Relaxed structures: Nb2CS2

In Nb2CS2, every S atom was replaced by O or Se. Each began in the structure of Nb2CS2, and the atoms and the lattice relaxed within its symmetry.

Nb2CO2 (R-3m), relaxed in rev-vdW-DF2 (VASP):
{"group": "R-3m", "cell": {"a": 3.124, "c": 21.385}, "sites": [["C", "3a", 0, 0, 0], ["Nb", "6c", 0, 0, 0.392], ["O", "6c", 0, 0, 0.225]]}

Nb2CSe2 (R-3m), relaxed in rev-vdW-DF2 (VASP):
{"group": "R-3m", "cell": {"a": 3.315, "c": 27.412}, "sites": [["C", "3a", 0, 0, 0], ["Nb", "6c", 0, 0, 0.3757], ["Se", "6c", 0, 0, 0.225]]}

Nb2CSe2 (R-3m), held on the lattice of Nb2CS2, relaxed in r2SCAN+D3(BJ) (VASP):
{"group": "R-3m", "cell": {"a": 3.277, "c": 25.454}, "sites": [["C", "3a", 0, 0, 0], ["Nb", "6c", 0, 0, 0.3787], ["Se", "6c", 0, 0, 0.2187]]}

Nb2CSe2 (R-3m), held on the lattice of Nb2CS2, relaxed in rev-vdW-DF2 (VASP):
{"group": "R-3m", "cell": {"a": 3.271, "c": 25.538}, "sites": [["C", "3a", 0, 0, 0], ["Nb", "6c", 0, 0, 0.3787], ["Se", "6c", 0, 0, 0.218]]}
